Relaxed structures: Ru2Al3

Superlattices of Ru2Al3 and Ni2Al3 were built with (110) interfaces. Each has n planes of Ru and then n of Ni, and n was varied. Each stands free: its atoms and lattice relaxed, so the two kinds of layer share one in-plane lattice. The two pure crystals are given unstrained, in the same structure.

Ru2Al3 (I4/mmm), relaxed in r2SCAN (our DFT code):
{"group": "I4/mmm", "cell": {"a": 3.075, "c": 14.296}, "sites": [["Al", "2a", 0, 0, 0], ["Al", "4e", 0, 0, 0.1939], ["Ru", "4e", 0, 0, 0.3944]]}

Ru2Al3 (I4/mmm), relaxed in BEEF-vdW (VASP):
{"group": "I4/mmm", "cell": {"a": 3.104, "c": 14.378}, "sites": [["Al", "2a", 0, 0, 0], ["Al", "4e", 0, 0, 0.1946], ["Ru", "4e", 0, 0, 0.3942]]}

Ru2Al3 (I4/mmm), relaxed in HSE06 (our DFT code):
{"group": "I4/mmm", "cell": {"a": 3.065, "c": 14.272}, "sites": [["Al", "2a", 0, 0, 0], ["Al", "4e", 0, 0, 0.1929], ["Ru", "4e", 0, 0, 0.3939]]}

Ru2Al3 (I4/mmm), relaxed in HSE03 (our DFT code):
{"group": "I4/mmm", "cell": {"a": 3.067, "c": 14.28}, "sites": [["Al", "2a", 0, 0, 0], ["Al", "4e", 0, 0, 0.193], ["Ru", "4e", 0, 0, 0.394]]}

NiRuAl3 (Cmmm), 1 + 1 superlattice, relaxed in PBEsol (our DFT code):
{"group": "Cmmm", "cell": {"a": 4.241, "b": 14.528, "c": 4.248}, "sites": [["Al", "2a", 0, 0, 0], ["Al", "2c", 0, 0.5, 0.5], ["Al", "4i", 0, 0.1903, 0], ["Al", "4j", 0, 0.3073, 0.5], ["Ni", "4i", 0, 0.3954, 0], ["Ru", "4j", 0, 0.1014, 0.5]]}

NiRuAl3 (Cmmm), 1 + 1 superlattice, relaxed in BEEF-vdW (VASP):
{"group": "Cmmm", "cell": {"a": 4.289, "b": 14.63, "c": 4.297}, "sites": [["Al", "2a", 0, 0, 0], ["Al", "2c", 0, 0.5, 0.5], ["Al", "4i", 0, 0.1912, 0], ["Al", "4j", 0, 0.3063, 0.5], ["Ni", "4i", 0, 0.3951, 0], ["Ru", "4j", 0, 0.1018, 0.5]]}

NiRuAl3 (Cmmm), 1 + 1 superlattice, relaxed in HSE06 (our DFT code):
{"group": "Cmmm", "cell": {"a": 4.189, "b": 14.831, "c": 4.209}, "sites": [["Al", "2a", 0, 0, 0], ["Al", "2c", 0, 0.5, 0.5], ["Al", "4i", 0, 0.1899, 0], ["Al", "4j", 0, 0.3084, 0.5], ["Ni", "4i", 0, 0.3935, 0], ["Ru", "4j", 0, 0.1, 0.5]]}

NiRuAl3 (Cmmm), 1 + 1 superlattice, relaxed in HSE03 (our DFT code):
{"group": "Cmmm", "cell": {"a": 4.201, "b": 14.789, "c": 4.218}, "sites": [["Al", "2a", 0, 0, 0], ["Al", "2c", 0, 0.5, 0.5], ["Al", "4i", 0, 0.1898, 0], ["Al", "4j", 0, 0.3083, 0.5], ["Ni", "4i", 0, 0.3939, 0], ["Ru", "4j", 0, 0.1002, 0.5]]}

NiRuAl3 (Cmme), 2 + 2 superlattice, relaxed in PBEsol (our DFT code):
{"group": "Cmme", "cell": {"a": 4.268, "b": 14.323, "c": 8.54}, "sites": [["Al", "4g", 0, 0.25, 0.3803], ["Al", "4g", 0, 0.25, 0.8786], ["Al", "8m", 0, 0.0546, 0.3703], ["Al", "8m", 0, 0.0644, 0.888], ["Ni", "8m", 0, 0.1523, 0.1359], ["Ru", "8m", 0, 0.1437, 0.6299]]}

NiRuAl3 (Cmme), 2 + 2 superlattice, relaxed in BEEF-vdW (VASP):
{"group": "Cmme", "cell": {"a": 4.319, "b": 14.418, "c": 8.638}, "sites": [["Al", "4g", 0, 0.25, 0.3803], ["Al", "4g", 0, 0.25, 0.8781], ["Al", "8m", 0, 0.0539, 0.3705], ["Al", "8m", 0, 0.0631, 0.8873], ["Ni", "8m", 0, 0.1515, 0.135], ["Ru", "8m", 0, 0.1434, 0.6298]]}

NiRuAl3 (Cmme), 2 + 2 superlattice, relaxed in HSE06 (our DFT code):
{"group": "Cmme", "cell": {"a": 4.261, "b": 14.345, "c": 8.534}, "sites": [["Al", "4g", 0, 0.25, 0.3812], ["Al", "4g", 0, 0.25, 0.8756], ["Al", "8m", 0, 0.0552, 0.3707], ["Al", "8m", 0, 0.0649, 0.8877], ["Ni", "8m", 0, 0.1515, 0.1371], ["Ru", "8m", 0, 0.1433, 0.6296]]}

NiRuAl3 (Cmme), 2 + 2 superlattice, relaxed in HSE03 (our DFT code):
{"group": "Cmme", "cell": {"a": 4.265, "b": 14.358, "c": 8.536}, "sites": [["Al", "4g", 0, 0.25, 0.3811], ["Al", "4g", 0, 0.25, 0.8759], ["Al", "8m", 0, 0.0552, 0.3706], ["Al", "8m", 0, 0.0649, 0.8877], ["Ni", "8m", 0, 0.1516, 0.1368], ["Ru", "8m", 0, 0.1433, 0.6296]]}

Ni2Al3 (I4/mmm), relaxed in BEEF-vdW (VASP):
{"group": "I4/mmm", "cell": {"a": 3.012, "c": 14.201}, "sites": [["Al", "2a", 0, 0, 0], ["Al", "4e", 0, 0, 0.1906], ["Ni", "4e", 0, 0, 0.3975]]}

Ni2Al3 (I4/mmm), relaxed in HSE06 (our DFT code):
{"group": "I4/mmm", "cell": {"a": 2.97, "c": 14.177}, "sites": [["Al", "2a", 0, 0, 0], ["Al", "4e", 0, 0, 0.1892], ["Ni", "4e", 0, 0, 0.3972]]}

Ni2Al3 (I4/mmm), relaxed in HSE03 (our DFT code):
{"group": "I4/mmm", "cell": {"a": 2.972, "c": 14.196}, "sites": [["Al", "2a", 0, 0, 0], ["Al", "4e", 0, 0, 0.1892], ["Ni", "4e", 0, 0, 0.3974]]}
